HfTi5N6 (P-1)

The starting structure is that of TiN (Fm-3m), with 1/6 of the Ti replaced by Hf in one ordered arrangement.

Method
We optimised the atoms and lattice with plane-wave r2SCAN in our DFT code, keeping the symmetry. For comparison we relaxed it with PBE (our DFT code) and the machine-learned potential MACE-MPA-0.

Computing times, on virtual CPUs of a shared Intel Xeon (Granite Rapids) server
Method | k-points | One run
r2SCAN (our DFT code) | 10×5×5 | 3.7 min on 2 CPUs
r2SCAN (VASP) | 10×5×5 | not given
PBE (our DFT code) | 10×5×5 | 2.5 min on 1 CPU
r2SCAN+SOC (our DFT code) | 10×5×5 | 17 min on 2 CPUs
MACE-MPA-0 | n/a | under 1 s on 1 CPU
One run is the wall time to compute the 12-atom cell from scratch, at fixed geometry with those k-points, plus any analysis of its bands, orbitals and charges, which differs between methods.

To within 0.02 Å, the relaxed crystal has the higher symmetry C2/m. In a test of crystals so near a higher symmetry, about one in twenty had stopped over 1 meV per atom short of its minimum. The density of states is a broadened average over interpolated bands, and can be 20% or more from the value at the Fermi level itself.

Structure
The crystal is triclinic, P-1 (No. 2), with a = 3.036 Å, b = 6.067 Å, c = 6.798 Å, α = 103.0°, β = 102.9°, γ = 90.0°. Its sites are N 2i (0.000, 0.257, 0.001), 2i (0.335, 0.417, 0.670), 2i (0.669, 0.084, 0.337); Ti 2i (0.172, 0.343, 0.344), 2i (0.171, 0.829, 0.343), 1e (1/2, 1/2, 0); Hf 1d (1/2, 0, 0).

Properties
Property | Method and value
Formation energy (eV/atom) | r2SCAN gives −1.929, PBE gives −1.692, MACE-MPA-0 gives −1.776
Volume per atom (Å³) | r2SCAN gives 9.90, PBE gives 10.01, MACE-MPA-0 gives 9.97
Bulk modulus (GPa) | PBE gives 266, MACE-MPA-0 gives 249
Density of states within 0.4 eV of E_F (states/eV per atom) | r2SCAN gives 0.39, PBE gives 0.41
Shear modulus (GPa) | PBE gives 177, MACE-MPA-0 gives 150
Debye temperature from elasticity (K) | PBE gives 774, MACE-MPA-0 gives 714
Highest phonon at Γ (cm⁻¹) | PBE gives 626, MACE-MPA-0 gives 617

It has no band gap in r2SCAN, and the states at the Fermi level are mainly Ti d.

Stability
At 0 K, PBE finds no imaginary vibration at the zone centre.